Trigonal Hf3Zr3Ge2N from first principles

This crystal was modelled from Zr6C2N (P-31m) by replacing C by Ge, then making a 1 + 1 superlattice of Zr and Hf (0001) planes.

We optimised the atoms and lattice with plane-wave r2SCAN in our DFT code, keeping the symmetry. For comparison we relaxed it with the hybrid HSE06 (our DFT code), PBEsol (our DFT code) and the machine-learned potential PET-MAD-S 1.6.

Computing times, on virtual CPUs of a shared AMD EPYC server
Method | k-points | One run
r2SCAN (our DFT code) | 6×6×6 | 93 s on 1 CPU
r2SCAN (VASP) | 6×6×6 | not given
PBEsol (our DFT code) | 6×6×6 | 55 s on 1 CPU
r2SCAN+rVV10 (VASP) | 6×6×6 | not given
HLE17 (VASP) | 6×6×6 | not given
HSE06 (our DFT code) | 6×6×6 | 71 s on 8 CPUs
PET-MAD-S 1.6 | n/a | under 1 s on 1 CPU
One run is the wall time to compute the 9-atom cell from scratch, at fixed geometry with those k-points, plus any analysis of its bands, orbitals and charges, which differs between methods.

HSE06 tends to make a metal's bands too wide and its moments too large, so a GGA is often nearer to measurement. The density of states is a broadened average over interpolated bands, and can be 20% or more from the value at the Fermi level itself.

data_Hf3Zr3Ge2N
_symmetry_space_group_name_H-M 'P31m'
_symmetry_Int_Tables_number 157
_cell_length_a 6.204
_cell_length_b 6.204
_cell_length_c 5.417
_cell_angle_alpha 90
_cell_angle_beta 90
_cell_angle_gamma 120
loop_
_atom_site_label
_atom_site_fract_x
_atom_site_fract_y
_atom_site_fract_z
Ge1 0.3333 0.6667 0.0019
N1 0 0 0.0085
Hf1 0 0.705 0.265
Zr1 0 0.2998 0.7309

Formation energy (eV/atom): r2SCAN gives −0.551, HSE06 gives −0.523, PBEsol gives −0.520, PET-MAD-S 1.6 gives −0.559
Volume per atom (Å³): r2SCAN gives 20.06, HSE06 gives 20.05, PBEsol gives 19.51, PET-MAD-S 1.6 gives 20.13
Bulk modulus (GPa): PET-MAD-S 1.6 gives 106
Density of states within 0.4 eV of E_F (states/eV per atom): r2SCAN gives 0.71, HSE06 gives 0.57, PBEsol gives 0.79

It has no band gap in r2SCAN, and the states at the Fermi level are mainly Zr d and Hf d. It has none in HSE06 either.

At 0 K, PBEsol finds no imaginary vibration at the zone centre.